Relaxed structures: La4PAs3

In La4PAs3, a fraction x of the As atoms was replaced by Sb. Every composition used one cell of 8 atoms with 3 of these sites, and the atoms and the lattice relaxed.

La4PAs3 (Cmmm), relaxed in PBEsol (VASP):
{"group": "Cmmm", "cell": {"a": 8.594, "b": 12.151, "c": 4.297}, "sites": [["As", "2c", 0, 0.5, 0.5], ["As", "4e", 0.25, 0.25, 0], ["La", "4g", 0.2461, 0, 0], ["La", "4j", 0, 0.248, 0.5], ["P", "2d", 0, 0, 0.5]]}

La4PSbAs2 (Cmmm), relaxed in PBEsol (VASP):
{"group": "Cmmm", "cell": {"a": 8.73, "b": 12.321, "c": 4.346}, "sites": [["As", "4e", 0.25, 0.25, 0], ["La", "4g", 0.236, 0, 0], ["La", "4j", 0, 0.2431, 0.5], ["P", "2d", 0, 0, 0.5], ["Sb", "2c", 0, 0.5, 0.5]]}

La4PSb2As (Cmmm), relaxed in PBEsol (VASP):
{"group": "Cmmm", "cell": {"a": 8.849, "b": 12.531, "c": 4.426}, "sites": [["As", "2c", 0, 0.5, 0.5], ["La", "4g", 0.2459, 0, 0], ["La", "4j", 0, 0.2476, 0.5], ["P", "2d", 0, 0, 0.5], ["Sb", "4e", 0.25, 0.25, 0]]}

La4PSb3 (Cmmm), relaxed in PBEsol (VASP):
{"group": "Cmmm", "cell": {"a": 8.98, "b": 12.67, "c": 4.468}, "sites": [["La", "4g", 0.2356, 0, 0], ["La", "4j", 0, 0.2423, 0.5], ["P", "2d", 0, 0, 0.5], ["Sb", "2c", 0, 0.5, 0.5], ["Sb", "4e", 0.25, 0.25, 0]]}
